Crystal record: HfNb2TiO8 (Pmmm)

The starting structure is that of NbO2 (P4_2/mnm), with 1/4 of the Nb replaced by Hf and 1/4 of the Nb replaced by Ti in one ordered arrangement.

PBEsol: plane-wave DFT (VASP), gave the structure
MACE-MPA-0: machine-learned potential, relaxed for itself

Computing times, on virtual CPUs of a shared Intel Xeon (Granite Rapids) server
Method | k-points | One run
PBEsol (VASP) | 10×4×4 | not given
r2SCAN (our DFT code) | 10×4×4 | 64 s on 1 CPU
HSE06 (our DFT code) | 5×3×3 | 4.6 min on 1 CPU
MACE-MPA-0 | n/a | under 1 s on 1 CPU
One run is the wall time to compute the 12-atom cell from scratch, at fixed geometry with those k-points, plus any analysis of its bands, orbitals and charges, which differs between methods.

A machine-learned potential finds that this structure, once disturbed, distorts and gains at least 9 meV per atom. The density of states is a broadened average over interpolated bands, and can be 20% or more from the value at the Fermi level itself.

The crystal is orthorhombic (Pmmm). Its primitive cell in extended XYZ format, in Å:
12
Lattice="3.0249 0 0 0 6.7685 0 0 0 6.7741" pbc="T T T"
O 0 0 2.002
O 1.512 2.012 3.387
O 0 0 4.772
O 1.512 4.757 3.387
O 0 3.384 5.483
O 1.512 5.401 0
O 0 3.384 1.291
O 1.512 1.367 0
Ti 1.512 3.384 0
Nb 1.512 0 3.387
Nb 0 0 0
Hf 0 3.384 3.387

At 0 K, MACE-MPA-0 finds it unstable, with imaginary vibration at the zone centre (down to 141i cm⁻¹).

Property | PBEsol | MACE-MPA-0
Formation energy (eV/atom) | −2.987 | n/a
Volume per atom (Å³) | 11.56 | 12.07
Bulk modulus (GPa) | n/a | 208
Density of states within 0.4 eV of E_F (states/eV per atom) | 0.41 | n/a

It has no band gap in PBEsol, and the states at the Fermi level are mainly Nb d and Ti d.